Magnetic moments of Ba5V2Cr3O14 (P3m1)

The starting structure is that of Ba5Cr5O14 (C2/m), with the Cr on one of its sites replaced by V.

VASP relaxed the atoms and the lattice in PBE+U, with PBE PAW potentials (O, V_pv, Cr_pv, Ba_sv_GW), a 520 eV cutoff, Gaussian smearing of 0.05 eV, U = 3.25 eV on V d, U = 3.7 eV on Cr d and 5×5×2 k-points along the computed cell's own vectors. r2SCAN was run once at that geometry, with no U, from the same starting spins. Its potential for Cr has the 3p shell in the core. The spins are collinear and spin–orbit coupling is left out, so no moment has an orbital part. An atom's moment is the part within a sphere round it, so the atoms' moments needn't add up to the cell's. In a test, such moments on V to Ni lay typically 0.2 to 0.4 μB from measured ordered moments. In a test, a search of spin orders like the one below ended with antiparallel spins for three in four known antiferromagnets, and with parallel ones for seven in eight ferromagnets.

Computing times, on virtual CPUs of a shared server
Method | k-points | Work | Runs | Total CPU time
PBE+U (VASP) | 5×5×2 | 1 cell of 24 atoms, relaxed | 10 | 5.1 h
r2SCAN (VASP) | 5×5×2 | 1 cell of 24 atoms, fixed geometry | 1 | 89 min
A total includes any relaxation, mostly from another method's geometry, and further runs for band edges, spin states, other properties or references, whose cells and meshes can differ.

The PBE+U formation energy is against the pure elements, each relaxed by the same method but with no U on V or Cr. It includes the fitted corrections of Wang et al. (2021) that the Materials Project uses: −0.687 eV for each O, −1.700 eV for each V and −1.999 eV for each Cr. In a test on known compounds, such values lay typically 0.05 eV per atom from measured enthalpies, and over 0.18 in one case of ten. It doesn't show whether the crystal is stable against other compounds.

The crystal is trigonal (P3m1). Its 24-atom cell in POSCAR format:
Ba5V2Cr3O14
1.0
5.039 -2.9093 0.0109
5.039 2.9093 0.0109
-0.0263 0 12.2044
O V Cr Ba
14 2 3 5
Direct
0.3333 0.3333 0.0063
0.6667 0.6667 0.9878
0.1644 0.1644 0.8095
0.1644 0.6712 0.8095
0.6712 0.1644 0.8095
0.8335 0.8335 0.1868
0.8335 0.3331 0.1868
0.3331 0.8335 0.1868
0.1538 0.1538 0.3974
0.1538 0.6924 0.3974
0.6924 0.1538 0.3974
0.8503 0.8503 0.6124
0.8503 0.2995 0.6124
0.2995 0.8503 0.6124
0 0 0.711
0 0 0.2871
0.3333 0.3333 0.8672
0.6667 0.6667 0.1289
0 0 0.4987
0 0 0.0003
0.3333 0.3333 0.233
0.6667 0.6667 0.7716
0.3333 0.3333 0.569
0.6667 0.6667 0.4206

Spin moments in μB, in the same order of atoms:
PBE+U: −0.06 0.03 −0.01 −0.01 −0.01 −0.01 −0.01 −0.01 −0.01 −0.01 −0.01 −0.03 −0.03 −0.03 1.10 1.87 1.97 −1.89 2.87 0.00 0.00 0.00 0.00 0.00
r2SCAN: −0.02 0.00 0.00 0.00 0.00 −0.03 −0.03 −0.03 0.00 0.00 0.00 −0.02 −0.02 −0.02 1.21 1.76 1.83 −1.72 2.71 0.00 0.00 0.00 0.00 0.00

Net spin moment of the 24-atom cell: PBE+U gives 6.00 μB, r2SCAN gives 6.03 μB
Formation energy: PBE+U gives −2.715 eV/atom
Volume: PBE+U gives 14.91 Å³ per atom

In PBE+U the state given has antiparallel spins that don't cancel, and a gap at the computed k-points. Its spins started with sizes of 3 μB on V and 4 μB on Cr. The crystal was first relaxed from a start with parallel spins, and two other patterns of signs were then tried at that geometry. The lower lay 46 meV per atom of Cr or V below the first state, so it was relaxed in its turn and is the one given. The first had parallel spins, with a net moment of 10.00 μB for this cell. An order that wasn't tried may lie lower. The relaxation kept the symmetry of the atoms and their starting spins. Any distortions of under 0.02 Å were then averaged out. The crystal started in the space group C2/m and ended in P3m1. That change may belong to this one state at 0 K, and need not be seen in a sample.